Computed properties of Hg3As2Cl2 (P-1)

The starting structure is a calculated one from the Alexandria database (agm005556824).

HSE06+D3: hybrid DFT (VASP), gave the structure
G0W0@HSE06: many-body GW (VASP), at the HSE06+D3 geometry
r2SCAN+D3(BJ): meta-GGA DFT (our DFT code), relaxed for itself

Computing times, on virtual CPUs of a shared AMD EPYC server
Method | k-points | One run
HSE06+D3 (VASP) | 3×3×2 | not given
r2SCAN+D3(BJ) (our DFT code) | 6×6×3 | 79 s on 1 CPU
r2SCAN+D3(BJ)-ATM+SOC (our DFT code) | 6×6×3 | 90 s on 2 CPUs
G0W0@HSE06 (VASP) | 2×3×1 | not given
QSGW (VASP) | 2×3×1 | not given
One run is the wall time to compute the 7-atom cell from scratch, at fixed geometry with those k-points, plus any analysis of its bands, orbitals and charges, which differs between methods. Semilocal runs correct the energies, forces and stresses of HSE06+D3 (VASP) for a coarse k-mesh, and a single run's time leaves them out.

The G0W0@HSE06 k-mesh misses a band edge, which was reached by a step of 0.33 eV along the r2SCAN+D3(BJ) bands. Spin-orbit coupling is left out of the properties listed below, though the crystal holds Hg. HSE06+D3 (VASP): In tests on layered crystals, this functional mostly had a layer's own lattice within 1%, but put the layers 2 to 3% too far apart. The HSE06+D3 k-mesh is coarse, which can put its gap about 0.1 eV off.

The crystal is triclinic (P-1). Its primitive cell in fractional coordinates:
a, b, c = 6.213, 5.974, 8.368 Å; α, β, γ = 87.88°, 98.07°, 137.35°
Cl 0.3645 0.6357 0.6207
Cl 0.6355 0.3643 0.3793
As 0.2507 0.5818 0.029
As 0.7493 0.4182 0.971
Hg 0 0 0
Hg 0.2842 0.5975 0.3282
Hg 0.7158 0.4025 0.6718

At 0 K, HSE06+D3 finds no imaginary vibration at the zone centre.

Property | HSE06+D3 | G0W0@HSE06 | r2SCAN+D3(BJ)
Band gap (eV) | 1.36 | 1.62 | 1.06
Formation energy (eV/atom) | n/a | n/a | −0.392
Volume per atom (Å³) | 29.62 | n/a | 28.66
Harmonic-mean electron mass (m_e) | n/a | n/a | 0.297

In HSE06+D3 the gap is indirect. QSGW tends to overestimate gaps. The self-consistent QSGW in the program VASP gives a band gap of 1.77 eV. Local-orbital LDA in the program CP2K disagrees on the band gap, giving 0.37 eV. rVV10 in our DFT code disagrees on the band gap, giving 0.52 eV. The machine-learned potential MACE-MPA-0+D3(BJ) has no result, as it relaxes the crystal to another structure.